Relaxed structures from a DFT study of interstitial Ru in MoSe2 (P63/mmc)

They can include metastable forms and reference structures, such as a clean host or a free molecule. Learned potentials proposed many of the starting structures, and made any amorphous part.

A periodic cell (Mo18RuSe36, charge +2), relaxed in r2SCAN+rVV10:
55
Lattice="9.916 0 0 4.958 8.5875 0 0 0 13.0926" pbc="T T T"
Se 4.959 0.953 1.622
Se 3.3 3.826 1.621
Se 6.624 3.829 1.61
Se 1.591 0.921 1.69
Se 8.326 0.921 1.686
Se 9.919 3.814 1.651
Se 8.257 6.69 1.652
Se 11.581 6.691 1.655
Se 4.957 6.758 1.689
Mo 3.311 1.915 3.267
Mo 6.602 1.919 3.265
Mo 4.959 4.761 3.265
Mo 8.261 4.772 3.296
Mo 11.568 4.772 3.299
Mo 9.914 7.636 3.299
Mo 9.911 1.93 3.356
Mo 6.623 7.621 3.358
Mo 13.204 7.626 3.36
Se 4.963 0.978 4.934
Se 3.324 3.815 4.935
Se 6.598 3.812 4.933
Se 1.681 0.975 4.977
Se 8.236 0.977 4.98
Se 9.918 3.849 4.977
Se 4.959 6.649 4.981
Se 8.29 6.67 4.979
Se 11.545 6.67 4.982
Se 3.328 1.917 8.106
Se 6.583 1.918 8.107
Se 9.916 1.938 8.105
Se 4.955 4.738 8.108
Se 6.638 7.612 8.106
Se 13.192 7.612 8.109
Se 8.276 4.775 8.153
Se 11.55 4.773 8.152
Se 9.911 7.609 8.152
Mo 1.67 0.961 9.728
Mo 8.25 0.968 9.726
Mo 4.965 6.657 9.728
Mo 4.96 0.951 9.787
Mo 3.306 3.816 9.788
Mo 6.612 3.815 9.79
Mo 9.914 3.826 9.821
Mo 8.271 6.669 9.821
Mo 11.562 6.672 9.82
Se 9.916 1.831 11.399
Se 3.293 1.896 11.431
Se 6.617 1.897 11.434
Se 4.955 4.774 11.435
Se 6.548 7.665 11.402
Se 13.285 7.668 11.392
Se 8.249 4.758 11.475
Se 11.573 4.762 11.466
Se 9.915 7.634 11.464
Ru 14.869 8.585 13.089

A periodic cell (Mo18RuSe36, charge +2, atomic moments summing to 1.8 μB), relaxed in r2SCAN+rVV10:
55
Lattice="9.916 0 0 4.958 8.5875 0 0 0 13.0926" pbc="T T T"
Ru 3.299 1.91 0.471
Se 1.573 0.91 1.712
Se 5.034 0.918 1.713
Se 8.265 0.963 1.682
Se 6.617 3.821 1.671
Se 9.919 3.821 1.673
Se 3.31 3.905 1.715
Se 4.966 6.677 1.68
Se 8.267 6.682 1.673
Se 11.568 6.681 1.671
Mo 6.623 1.925 3.341
Mo 9.895 1.923 3.345
Mo 4.981 4.771 3.341
Mo 8.262 4.77 3.321
Mo 11.541 4.778 3.343
Mo 6.614 7.607 3.345
Mo 9.909 7.606 3.343
Mo 13.217 7.628 3.328
Mo 3.298 1.901 3.354
Se 8.26 0.947 4.998
Se 1.647 0.951 4.996
Se 4.962 0.952 4.992
Se 3.305 3.823 4.99
Se 6.626 3.826 5.002
Se 9.907 3.826 5.003
Se 4.951 6.68 4.999
Se 8.266 6.67 5.004
Se 11.575 6.684 5.001
Se 3.306 1.907 8.09
Se 6.633 1.918 8.095
Se 9.895 1.915 8.097
Se 4.978 4.782 8.096
Se 8.264 4.771 8.132
Se 11.549 4.783 8.095
Se 6.605 7.609 8.096
Se 9.919 7.606 8.095
Se 13.219 7.63 8.123
Mo 1.613 0.931 9.723
Mo 5.007 0.928 9.722
Mo 3.308 3.872 9.723
Mo 8.266 0.962 9.773
Mo 6.607 3.816 9.777
Mo 9.927 3.814 9.776
Mo 4.966 6.677 9.772
Mo 8.266 6.693 9.775
Mo 11.566 6.677 9.773
Se 3.308 1.908 11.221
Se 6.605 1.896 11.421
Se 9.917 1.895 11.421
Se 4.946 4.771 11.423
Se 8.263 4.771 11.428
Se 11.575 4.771 11.426
Se 6.6 7.639 11.421
Se 9.921 7.637 11.425
Se 13.218 7.63 11.429

A periodic cell (Mo18RuSe36), relaxed in r2SCAN+rVV10:
55
Lattice="9.916 0 0 4.958 8.5875 0 0 0 13.0926" pbc="T T T"
Ru 3.29 1.905 0.502
Se 1.573 0.914 1.679
Se 5.027 0.93 1.679
Se 8.267 0.962 1.689
Se 6.602 3.814 1.686
Se 9.934 3.815 1.691
Se 3.315 3.895 1.681
Se 4.963 6.681 1.686
Se 8.268 6.696 1.689
Se 11.578 6.684 1.678
Mo 6.622 1.906 3.345
Mo 4.96 4.781 3.344
Mo 8.261 4.767 3.324
Mo 9.925 7.613 3.347
Mo 13.218 7.629 3.339
Mo 3.296 1.898 3.351
Mo 9.891 1.904 3.355
Mo 11.558 4.787 3.351
Mo 6.595 7.613 3.351
Se 8.258 0.945 5.013
Se 1.647 0.951 4.993
Se 4.962 0.951 4.986
Se 3.305 3.819 4.988
Se 6.626 3.825 4.997
Se 9.908 3.828 5
Se 4.948 6.68 5.012
Se 8.27 6.67 4.996
Se 11.584 6.688 5.013
Se 3.305 1.907 8.092
Se 6.631 1.922 8.088
Se 9.897 1.918 8.091
Se 4.981 4.778 8.09
Se 8.265 4.771 8.125
Se 11.545 4.779 8.088
Se 6.608 7.609 8.089
Se 9.914 7.606 8.086
Se 13.221 7.632 8.114
Mo 1.624 0.937 9.725
Mo 4.998 0.933 9.721
Mo 3.308 3.862 9.723
Mo 8.266 0.968 9.764
Mo 6.61 3.815 9.773
Mo 9.928 3.813 9.773
Mo 4.97 6.675 9.764
Mo 8.265 6.694 9.772
Mo 11.562 6.675 9.758
Se 3.31 1.907 11.296
Se 6.596 1.893 11.418
Se 9.925 1.891 11.419
Se 4.941 4.766 11.419
Se 8.263 4.771 11.427
Se 11.582 4.77 11.419
Se 6.599 7.647 11.419
Se 9.923 7.643 11.417
Se 13.217 7.63 11.415

A periodic cell (Mo18RuSe36, atomic moments summing to 1.8 μB), relaxed in r2SCAN+rVV10:
55
Lattice="9.916 0 0 4.958 8.5875 0 0 0 13.0926" pbc="T T T"
Ru 3.207 1.933 0.49
Se 1.53 0.851 1.69
Se 5.018 0.944 1.663
Se 8.251 0.962 1.692
Se 6.623 3.83 1.69
Se 9.933 3.809 1.691
Se 3.351 3.935 1.69
Se 4.966 6.672 1.705
Se 8.263 6.678 1.691
Se 11.57 6.69 1.684
Mo 3.287 1.913 3.343
Mo 8.276 4.767 3.343
Mo 11.565 4.785 3.348
Mo 9.906 7.617 3.349
Mo 13.215 7.632 3.345
Mo 6.616 1.933 3.354
Mo 9.891 1.899 3.36
Mo 4.992 4.776 3.378
Mo 6.611 7.592 3.384
Se 8.252 0.949 5.014
Se 1.661 0.953 4.998
Se 4.944 0.964 4.98
Se 3.308 3.813 4.995
Se 6.643 3.82 5.022
Se 9.928 3.815 5.005
Se 4.946 6.681 5.03
Se 8.286 6.668 5.017
Se 11.571 6.687 5.008
Se 3.309 1.907 8.08
Se 6.633 1.917 8.084
Se 9.897 1.915 8.088
Se 4.98 4.781 8.082
Se 8.266 4.77 8.12
Se 11.547 4.781 8.085
Se 6.607 7.61 8.083
Se 9.918 7.608 8.084
Se 13.219 7.632 8.114
Mo 1.626 0.935 9.711
Mo 5 0.933 9.712
Mo 3.31 3.861 9.708
Mo 8.267 0.963 9.763
Mo 6.609 3.815 9.763
Mo 9.927 3.813 9.764
Mo 4.968 6.677 9.759
Mo 8.265 6.691 9.762
Mo 11.564 6.675 9.759
Se 3.317 1.908 11.264
Se 6.601 1.897 11.412
Se 9.931 1.894 11.414
Se 4.944 4.765 11.409
Se 8.263 4.77 11.421
Se 11.582 4.764 11.413
Se 6.606 7.647 11.41
Se 9.92 7.639 11.413
Se 13.219 7.63 11.417

A periodic cell (Mo18RuSe36, charge -2), relaxed in r2SCAN+rVV10:
55
Lattice="9.916 0 0 4.958 8.5875 0 0 0 13.0926" pbc="T T T"
Ru 3.286 1.891 0.542
Se 1.507 0.878 1.623
Se 5.088 0.907 1.626
Se 3.325 3.948 1.623
Se 8.261 0.967 1.71
Se 6.614 3.819 1.701
Se 9.924 3.816 1.702
Se 4.962 6.673 1.707
Se 8.266 6.69 1.702
Se 11.575 6.681 1.706
Mo 3.294 1.899 3.297
Mo 6.624 1.926 3.381
Mo 9.886 1.919 3.382
Mo 4.977 4.773 3.376
Mo 8.266 4.772 3.355
Mo 11.554 4.776 3.369
Mo 6.602 7.602 3.378
Mo 9.915 7.612 3.369
Mo 13.219 7.63 3.357
Se 8.258 0.944 5.035
Se 1.681 0.971 4.979
Se 4.925 0.972 4.976
Se 3.306 3.779 4.976
Se 6.629 3.83 5.028
Se 9.913 3.826 5.022
Se 4.948 6.68 5.033
Se 8.268 6.678 5.019
Se 11.579 6.684 5.024
Se 3.305 1.908 8.077
Se 6.629 1.921 8.078
Se 9.895 1.917 8.077
Se 4.979 4.777 8.081
Se 8.266 4.771 8.112
Se 11.548 4.778 8.08
Se 6.607 7.61 8.074
Se 9.915 7.611 8.077
Se 13.221 7.632 8.106
Mo 1.63 0.939 9.705
Mo 4.986 0.94 9.71
Mo 3.308 3.85 9.713
Mo 11.561 6.677 9.749
Mo 8.265 0.968 9.756
Mo 6.614 3.816 9.759
Mo 9.929 3.811 9.76
Mo 4.972 6.677 9.755
Mo 8.265 6.694 9.758
Se 3.297 1.903 11.343
Se 6.587 1.898 11.41
Se 9.938 1.891 11.411
Se 4.942 4.758 11.408
Se 8.267 4.772 11.418
Se 11.585 4.762 11.409
Se 13.219 7.631 11.409
Se 6.61 7.658 11.411
Se 9.916 7.651 11.408

A periodic cell (Mo18RuSe36, charge -1, atomic moments summing to 0.9 μB), relaxed in r2SCAN+rVV10:
55
Lattice="9.916 0 0 4.958 8.5875 0 0 0 13.0926" pbc="T T T"
Ru 3.29 1.9 0.518
Se 1.544 0.898 1.654
Se 5.055 0.919 1.659
Se 8.265 0.964 1.7
Se 6.607 3.816 1.696
Se 9.93 3.815 1.698
Se 3.319 3.919 1.658
Se 4.962 6.678 1.698
Se 8.267 6.694 1.698
Se 11.576 6.683 1.694
Mo 3.296 1.899 3.329
Mo 8.263 4.769 3.341
Mo 13.218 7.63 3.349
Mo 6.623 1.915 3.365
Mo 9.889 1.911 3.371
Mo 4.967 4.778 3.363
Mo 11.555 4.782 3.365
Mo 6.599 7.608 3.368
Mo 9.92 7.612 3.363
Se 8.259 0.944 5.025
Se 1.663 0.961 4.988
Se 4.946 0.961 4.984
Se 3.305 3.801 4.985
Se 6.627 3.827 5.014
Se 9.909 3.826 5.014
Se 4.948 6.681 5.023
Se 8.268 6.673 5.01
Se 11.582 6.687 5.021
Se 3.304 1.907 8.082
Se 6.63 1.921 8.08
Se 9.896 1.917 8.082
Se 4.98 4.778 8.083
Se 8.265 4.771 8.117
Se 11.546 4.779 8.081
Se 6.607 7.61 8.08
Se 9.915 7.608 8.079
Se 13.221 7.632 8.109
Mo 1.627 0.938 9.712
Mo 4.992 0.936 9.711
Mo 3.308 3.856 9.714
Mo 8.266 0.968 9.758
Mo 6.611 3.815 9.763
Mo 9.928 3.813 9.764
Mo 4.971 6.675 9.757
Mo 8.265 6.694 9.762
Mo 11.562 6.676 9.752
Se 3.305 1.905 11.314
Se 6.59 1.895 11.412
Se 9.931 1.891 11.413
Se 4.941 4.76 11.412
Se 8.264 4.771 11.42
Se 11.584 4.766 11.411
Se 9.92 7.647 11.41
Se 13.218 7.631 11.409
Se 6.605 7.653 11.413

A periodic cell (Mo18RuSe36, charge +1, atomic moments summing to 0.9 μB), relaxed in r2SCAN+rVV10:
55
Lattice="9.916 0 0 4.958 8.5875 0 0 0 13.0926" pbc="T T T"
Ru 3.274 1.972 0.48
Se 1.599 0.89 1.702
Se 4.999 0.919 1.691
Se 8.261 0.959 1.675
Se 6.607 3.822 1.678
Se 9.932 3.816 1.679
Se 3.32 3.943 1.71
Se 4.969 6.681 1.686
Se 8.268 6.673 1.676
Se 11.568 6.687 1.673
Mo 6.615 1.915 3.331
Mo 9.899 1.903 3.335
Mo 8.265 4.761 3.324
Mo 9.906 7.603 3.346
Mo 13.217 7.632 3.331
Mo 3.291 1.908 3.357
Mo 4.975 4.785 3.357
Mo 11.555 4.793 3.35
Mo 6.617 7.597 3.357
Se 1.645 0.945 4.993
Se 4.958 0.951 4.982
Se 8.257 0.95 4.993
Se 3.305 3.824 4.997
Se 6.63 3.813 4.999
Se 9.912 3.81 4.995
Se 4.949 6.685 5.011
Se 8.272 6.657 5.007
Se 11.576 6.691 5.006
Se 3.306 1.904 8.09
Se 6.632 1.918 8.095
Se 9.896 1.916 8.095
Se 4.979 4.779 8.094
Se 8.265 4.771 8.128
Se 11.548 4.781 8.094
Se 6.606 7.608 8.093
Se 9.919 7.608 8.093
Se 13.221 7.632 8.121
Mo 1.617 0.931 9.722
Mo 5.003 0.929 9.724
Mo 3.307 3.862 9.721
Mo 8.266 0.964 9.771
Mo 6.61 3.816 9.774
Mo 9.926 3.814 9.774
Mo 4.966 6.675 9.768
Mo 8.266 6.691 9.773
Mo 11.566 6.675 9.767
Se 3.305 1.899 11.25
Se 6.604 1.896 11.421
Se 9.921 1.895 11.422
Se 4.944 4.766 11.42
Se 8.264 4.771 11.429
Se 11.58 4.768 11.422
Se 6.6 7.64 11.418
Se 9.924 7.636 11.422
Se 13.22 7.631 11.426

A periodic cell (Mo18RuSe36, charge +1, atomic moments summing to 2.7 μB), relaxed in r2SCAN+rVV10:
55
Lattice="9.916 0 0 4.958 8.5875 0 0 0 13.0926" pbc="T T T"
Ru 3.292 1.9 0.477
Se 1.542 0.894 1.704
Se 5.058 0.91 1.707
Se 8.262 0.967 1.702
Se 6.621 3.824 1.692
Se 9.916 3.821 1.691
Se 3.314 3.923 1.708
Se 4.965 6.674 1.701
Se 8.266 6.68 1.691
Se 11.567 6.679 1.695
Mo 3.297 1.901 3.349
Mo 8.265 4.772 3.348
Mo 13.217 7.629 3.347
Mo 6.623 1.933 3.369
Mo 9.894 1.929 3.371
Mo 4.985 4.769 3.367
Mo 11.542 4.775 3.364
Mo 6.616 7.603 3.37
Mo 9.907 7.607 3.365
Se 8.26 0.947 5.021
Se 1.659 0.958 5.003
Se 4.949 0.96 4.999
Se 3.305 3.806 4.998
Se 6.628 3.827 5.028
Se 9.911 3.825 5.026
Se 4.951 6.679 5.02
Se 8.266 6.674 5.026
Se 11.574 6.682 5.018
Se 3.306 1.908 8.072
Se 6.633 1.917 8.078
Se 9.893 1.914 8.078
Se 4.978 4.784 8.079
Se 8.264 4.771 8.115
Se 11.549 4.784 8.078
Se 6.604 7.608 8.077
Se 9.919 7.607 8.077
Se 13.22 7.631 8.11
Mo 1.615 0.932 9.701
Mo 5.003 0.93 9.702
Mo 3.308 3.869 9.703
Mo 8.265 0.963 9.757
Mo 6.607 3.815 9.758
Mo 9.928 3.814 9.757
Mo 4.966 6.678 9.757
Mo 8.266 6.693 9.756
Mo 11.565 6.677 9.756
Se 3.305 1.907 11.219
Se 6.601 1.898 11.405
Se 9.924 1.896 11.405
Se 4.946 4.766 11.406
Se 8.264 4.771 11.413
Se 11.578 4.768 11.409
Se 6.606 7.643 11.405
Se 9.919 7.641 11.408
Se 13.219 7.63 11.415

A periodic cell (Mo38RuSe76, charge +2), relaxed in r2SCAN+rVV10:
115
Lattice="-11.5687 -8.5875 0 -13.2214 5.725 0 -6.6107 0 -13.0926" pbc="T T T"
Se -24.801 -4.763 -11.469
Se -21.488 -4.761 -11.468
Se -14.869 -4.759 -11.465
Se -26.437 -1.904 -11.466
Se -23.136 -1.904 -11.475
Se -19.83 -1.916 -11.468
Se -16.524 -1.915 -11.465
Se -13.215 -1.896 -11.466
Se -18.176 0.947 -11.464
Se -24.782 0.964 -11.469
Se -21.489 0.951 -11.466
Se -14.885 0.96 -11.465
Se -11.58 0.958 -11.464
Se -16.584 -7.663 -11.398
Se -18.179 -4.786 -11.441
Se -9.902 -1.895 -11.44
Se -8.206 0.922 -11.399
Se -16.543 3.827 -11.441
Se -19.831 3.885 -11.396
Mo -14.859 -6.666 -9.811
Mo -26.447 -3.811 -9.799
Mo -23.141 -3.81 -9.816
Mo -19.832 -3.818 -9.799
Mo -16.526 -3.817 -9.797
Mo -13.217 -3.807 -9.812
Mo -21.485 -0.955 -9.813
Mo -18.178 -0.958 -9.81
Mo -14.874 -0.951 -9.809
Mo -24.786 -0.95 -9.815
Mo -11.567 -0.947 -9.796
Mo -23.135 1.913 -9.799
Mo -19.832 1.894 -9.811
Mo -16.532 1.912 -9.797
Mo -13.228 1.914 -9.81
Mo -9.931 1.92 -9.814
Mo -18.179 -6.658 -9.725
Mo -8.28 -0.961 -9.725
Mo -18.163 4.765 -9.725
Se -21.498 -4.769 -8.15
Se -11.569 -4.771 -8.15
Se -23.137 -1.905 -8.153
Se -16.499 -7.614 -8.102
Se -14.86 -4.766 -8.147
Se -18.179 -4.734 -8.109
Se -26.436 -1.895 -8.148
Se -19.834 -1.904 -8.148
Se -16.524 -1.902 -8.145
Se -13.225 -1.904 -8.146
Se -9.946 -1.923 -8.109
Se -21.479 0.948 -8.147
Se -18.187 0.946 -8.145
Se -14.873 0.953 -8.146
Se -11.574 0.97 -8.147
Se -8.292 0.973 -8.103
Se -19.832 3.788 -8.101
Se -16.497 3.802 -8.11
Se -13.218 3.822 -8.149
Se -14.903 -6.664 -4.982
Se -11.568 -6.65 -4.991
Se -23.108 -3.835 -4.99
Se -21.454 -0.939 -4.983
Se -13.221 1.871 -4.983
Se -14.901 4.752 -4.99
Se -18.183 -6.684 -4.943
Se -19.827 -3.832 -4.945
Se -16.527 -3.815 -4.947
Se -13.214 -3.808 -4.948
Se -9.921 -3.81 -4.945
Se -18.175 -0.958 -4.946
Se -14.876 -0.96 -4.947
Se -11.566 -0.958 -4.944
Se -8.263 -0.957 -4.939
Se -4.964 -0.968 -4.944
Se -19.831 1.909 -4.942
Se -16.54 1.904 -4.945
Se -9.902 1.907 -4.942
Mo -13.237 -7.626 -3.368
Mo -23.121 -1.901 -3.366
Mo -13.22 3.796 -3.368
Mo -21.47 -4.782 -3.278
Mo -18.172 -4.776 -3.282
Mo -14.869 -4.774 -3.296
Mo -11.568 -4.756 -3.282
Mo -8.266 -4.775 -3.293
Mo -19.834 -1.915 -3.296
Mo -16.526 -1.911 -3.284
Mo -13.222 -1.904 -3.283
Mo -9.915 -1.907 -3.279
Mo -6.615 -1.912 -3.277
Mo -18.184 0.946 -3.28
Mo -8.259 0.948 -3.277
Mo -4.953 0.949 -3.293
Mo -14.875 0.955 -3.295
Mo -11.568 0.956 -3.294
Mo -16.541 3.804 -3.281
Se -14.857 -6.689 -1.652
Se -11.57 -6.746 -1.696
Se -23.194 -3.785 -1.693
Se -21.498 -0.967 -1.652
Se -13.221 1.924 -1.652
Se -14.815 4.802 -1.695
Se -19.82 -3.82 -1.628
Se -16.515 -3.822 -1.627
Se -13.225 -3.809 -1.629
Se -9.912 -3.813 -1.626
Se -6.618 -3.826 -1.623
Se -18.185 -0.966 -1.626
Se -8.264 -0.958 -1.617
Se -4.963 -0.957 -1.626
Se -14.876 -0.947 -1.627
Se -11.57 -0.946 -1.624
Se -16.531 1.897 -1.627
Se -9.912 1.899 -1.625
Se -6.599 1.902 -1.623
Ru -0.001 -0.001 0

A periodic cell (Mo38RuSe76, atomic moments summing to 1.8 μB), relaxed in r2SCAN+rVV10:
115
Lattice="-11.5687 -8.5875 0 -13.2214 5.725 0 -6.6107 0 -13.0926" pbc="T T T"
Ru -28.203 -0.928 -12.621
Se -16.662 -7.745 -11.425
Se -24.792 -4.779 -11.443
Se -21.483 -4.769 -11.446
Se -18.171 -4.778 -11.434
Se -14.839 -4.645 -11.42
Se -26.391 -1.933 -11.446
Se -23.129 -1.901 -11.442
Se -19.825 -1.907 -11.447
Se -16.53 -1.889 -11.441
Se -13.203 -1.893 -11.432
Se -9.91 -1.906 -11.433
Se -24.785 0.967 -11.436
Se -21.483 0.953 -11.439
Se -18.181 0.959 -11.44
Se -14.873 0.954 -11.442
Se -11.566 0.956 -11.445
Se -8.286 0.951 -11.436
Se -19.841 3.797 -11.425
Se -16.541 3.813 -11.433
Mo -18.213 -6.681 -9.762
Mo -14.889 -6.671 -9.773
Mo -26.454 -3.841 -9.772
Mo -23.139 -3.814 -9.79
Mo -19.827 -3.816 -9.788
Mo -16.538 -3.791 -9.771
Mo -21.477 -0.958 -9.783
Mo -8.264 -0.955 -9.77
Mo -24.772 -0.928 -9.77
Mo -18.177 -0.947 -9.782
Mo -14.869 -0.95 -9.78
Mo -11.562 -0.941 -9.774
Mo -23.133 1.907 -9.777
Mo -19.837 1.899 -9.771
Mo -16.524 1.907 -9.78
Mo -13.216 1.907 -9.784
Mo -9.923 1.911 -9.78
Mo -13.178 -3.79 -9.745
Mo -18.189 4.723 -9.735
Se -16.528 -7.635 -8.119
Se -21.483 -4.763 -8.131
Se -18.182 -4.763 -8.114
Se -14.869 -4.765 -8.124
Se -11.547 -4.769 -8.097
Se -26.45 -1.904 -8.139
Se -23.129 -1.913 -8.123
Se -19.826 -1.911 -8.126
Se -16.525 -1.892 -8.115
Se -13.212 -1.881 -8.104
Se -9.915 -1.908 -8.118
Se -21.484 0.943 -8.118
Se -18.174 0.952 -8.12
Se -14.868 0.956 -8.124
Se -11.568 0.965 -8.117
Se -8.282 0.954 -8.105
Se -19.852 3.796 -8.094
Se -16.512 3.798 -8.096
Se -13.214 3.815 -8.124
Se -18.176 -6.689 -4.957
Se -14.883 -6.676 -4.956
Se -11.605 -6.668 -5.005
Se -23.149 -3.852 -5.007
Se -19.82 -3.854 -5.006
Se -16.519 -3.82 -4.959
Se -13.23 -3.808 -4.958
Se -9.943 -3.785 -5.005
Se -21.479 -0.953 -5.028
Se -14.862 -0.951 -4.955
Se -18.138 -0.944 -5.007
Se -11.575 -0.944 -4.954
Se -8.265 -0.944 -4.959
Se -4.951 -0.944 -4.958
Se -19.802 1.94 -5.01
Se -16.516 1.914 -4.958
Se -13.226 1.901 -4.955
Se -9.919 1.899 -4.958
Se -14.881 4.77 -4.961
Mo -8.258 -4.722 -3.396
Mo -23.171 -1.93 -3.393
Mo -19.785 -1.932 -3.389
Mo -13.224 -7.629 -3.308
Mo -21.485 -4.763 -3.325
Mo -18.18 -4.777 -3.31
Mo -14.872 -4.771 -3.295
Mo -11.562 -4.772 -3.325
Mo -16.52 -1.903 -3.309
Mo -13.218 -1.905 -3.291
Mo -9.92 -1.904 -3.307
Mo -6.606 -1.905 -3.312
Mo -18.184 0.953 -3.325
Mo -14.874 0.953 -3.292
Mo -11.572 0.958 -3.292
Mo -8.263 0.957 -3.296
Mo -4.958 0.956 -3.292
Mo -16.528 3.819 -3.297
Mo -13.221 3.815 -3.31
Se -21.466 -0.95 -1.843
Se -11.543 -6.687 -1.676
Se -23.133 -3.79 -1.679
Se -19.83 -3.796 -1.675
Se -9.894 -3.829 -1.677
Se -6.628 -3.827 -1.68
Se -18.193 -0.963 -1.674
Se -14.868 -6.679 -1.635
Se -16.531 -3.813 -1.645
Se -13.206 -3.825 -1.643
Se -14.876 -0.956 -1.633
Se -11.563 -0.952 -1.633
Se -8.263 -0.957 -1.643
Se -4.962 -0.957 -1.636
Se -16.542 1.903 -1.644
Se -13.224 1.918 -1.634
Se -9.916 1.928 -1.643
Se -6.612 1.914 -1.635
Se -14.871 4.774 -1.643

A periodic cell (Mo38RuSe76, charge -2), relaxed in r2SCAN+rVV10:
115
Lattice="-11.5687 -8.5875 0 -13.2214 5.725 0 -6.6107 0 -13.0926" pbc="T T T"
Ru -28.095 -0.953 -12.544
Se -16.659 -7.712 -11.495
Se -14.871 -4.619 -11.492
Se -26.31 -1.984 -11.49
Se -24.781 -4.783 -11.414
Se -21.478 -4.772 -11.419
Se -18.172 -4.77 -11.425
Se -23.121 -1.907 -11.412
Se -19.823 -1.907 -11.418
Se -16.531 -1.894 -11.413
Se -13.21 -1.895 -11.414
Se -9.918 -1.908 -11.417
Se -24.792 0.954 -11.419
Se -21.487 0.952 -11.418
Se -18.179 0.962 -11.419
Se -14.872 0.959 -11.418
Se -11.565 0.956 -11.422
Se -8.274 0.957 -11.413
Se -19.837 3.805 -11.414
Se -16.526 3.823 -11.421
Mo -14.872 -6.679 -9.802
Mo -23.131 -3.82 -9.76
Mo -19.827 -3.815 -9.762
Mo -21.474 -0.958 -9.755
Mo -8.266 -0.956 -9.76
Mo -18.176 -0.942 -9.756
Mo -14.87 -0.947 -9.761
Mo -11.566 -0.943 -9.755
Mo -23.136 1.909 -9.759
Mo -19.838 1.905 -9.755
Mo -16.525 1.911 -9.761
Mo -13.212 1.905 -9.756
Mo -9.92 1.906 -9.756
Mo -18.204 -6.659 -9.743
Mo -26.439 -3.848 -9.741
Mo -16.552 -3.8 -9.742
Mo -13.192 -3.796 -9.741
Mo -24.761 -0.936 -9.74
Mo -18.181 4.74 -9.741
Se -16.505 -7.62 -8.133
Se -21.476 -4.771 -8.103
Se -18.183 -4.763 -8.09
Se -14.872 -4.793 -8.133
Se -11.56 -4.763 -8.089
Se -26.461 -1.897 -8.133
Se -23.125 -1.916 -8.093
Se -19.822 -1.909 -8.1
Se -16.52 -1.893 -8.095
Se -13.22 -1.893 -8.09
Se -9.917 -1.908 -8.103
Se -8.269 0.949 -8.093
Se -21.487 0.951 -8.1
Se -18.177 0.962 -8.101
Se -14.872 0.959 -8.103
Se -11.566 0.958 -8.094
Se -19.843 3.812 -8.091
Se -16.526 3.809 -8.088
Se -13.208 3.812 -8.092
Se -11.603 -6.669 -4.984
Se -23.145 -3.851 -4.981
Se -19.825 -3.849 -4.978
Se -9.942 -3.793 -4.981
Se -21.485 -0.954 -4.997
Se -18.149 -0.945 -4.978
Se -19.807 1.932 -4.982
Se -18.177 -6.689 -4.937
Se -14.884 -6.677 -4.937
Se -16.524 -3.82 -4.939
Se -13.232 -3.811 -4.938
Se -14.866 -0.952 -4.934
Se -8.264 -0.95 -4.938
Se -11.576 -0.949 -4.934
Se -4.952 -0.947 -4.937
Se -16.517 1.912 -4.937
Se -13.225 1.899 -4.934
Se -9.918 1.897 -4.937
Se -14.878 4.77 -4.942
Mo -8.263 -4.733 -3.363
Mo -23.17 -1.928 -3.364
Mo -19.802 -1.926 -3.359
Mo -13.225 -7.629 -3.29
Mo -21.486 -4.767 -3.301
Mo -18.183 -4.778 -3.288
Mo -14.876 -4.772 -3.275
Mo -11.565 -4.774 -3.303
Mo -16.523 -1.903 -3.288
Mo -13.221 -1.907 -3.271
Mo -9.921 -1.909 -3.287
Mo -6.606 -1.91 -3.289
Mo -18.185 0.952 -3.301
Mo -14.874 0.951 -3.271
Mo -11.571 0.954 -3.271
Mo -8.262 0.953 -3.275
Mo -4.958 0.955 -3.271
Mo -16.525 3.818 -3.278
Mo -13.219 3.814 -3.289
Se -21.488 -0.953 -1.752
Se -11.546 -6.689 -1.652
Se -23.133 -3.791 -1.651
Se -9.897 -3.834 -1.652
Se -6.631 -3.834 -1.65
Se -14.869 -6.68 -1.614
Se -19.836 -3.793 -1.65
Se -16.534 -3.814 -1.624
Se -13.209 -3.826 -1.622
Se -18.202 -0.963 -1.65
Se -14.879 -0.957 -1.611
Se -11.564 -0.957 -1.613
Se -8.263 -0.962 -1.622
Se -4.96 -0.959 -1.616
Se -16.539 1.903 -1.621
Se -13.222 1.915 -1.614
Se -9.915 1.923 -1.62
Se -6.614 1.912 -1.614
Se -14.868 4.775 -1.623
